Trigonal Ti4C2Ge from first principles

This crystal was built from Al4C2Si (R3m; itself made from Al4C3 by substitution) by replacing Si by Ge, then replacing Al by In, then replacing In by Ti.

How was it computed?
VASP relaxed the cell in rev-vdW-DF2, with PBE PAW potentials (C, Ti_sv, Ge_d), a 520 eV cutoff, Gaussian smearing of 0.1 eV. That geometry also served for r2SCAN+rVV10 (VASP).

Computing times, on virtual CPUs of a shared server
Method | k-points | One run
rev-vdW-DF2 (VASP) | 12×12×12 | 2.5 min on 8 CPUs
r2SCAN+rVV10 (VASP) | 12×12×12 | 12 min on 4 CPUs
One run is the wall time to compute the 7-atom cell from scratch, at fixed geometry with those k-points, plus any analysis of its bands, orbitals and charges, which differs between methods.

A machine-learned potential finds that this structure, once disturbed, distorts and gains at least 130 meV per atom. The density of states is a broadened average over interpolated bands, and can be 20% or more from the value at the Fermi level itself. The orbitals' densities at the program's own Fermi level add up to more than the rev-vdW-DF2 density of states. Two such values in three are over 10% too low, and some by half. The formation energy's elemental references include diamond-cubic C.

Where are the atoms?
data_Ti4C2Ge
_symmetry_space_group_name_H-M 'R3m'
_symmetry_Int_Tables_number 160
_cell_length_a 3.182
_cell_length_b 3.182
_cell_length_c 35.37
_cell_angle_alpha 90
_cell_angle_beta 90
_cell_angle_gamma 120
loop_
_atom_site_label
_atom_site_fract_x
_atom_site_fract_y
_atom_site_fract_z
C1 0 0 0.2358
C2 0 0 0.9901
Ti1 0 0 0.8824
Ti2 0 0 0.1525
Ti3 0 0 0.687
Ti4 0 0 0.2921
Ge1 0 0 0.7602

What does the calculation predict?
Formation energy (eV/atom): rev-vdW-DF2 gives −0.329
Volume per atom (Å³): rev-vdW-DF2 gives 14.77
Density of states at E_F (states/eV per atom): rev-vdW-DF2 gives 0.61, r2SCAN+rVV10 gives 0.51

It has no band gap in rev-vdW-DF2, and the states at the Fermi level are mainly Ti d.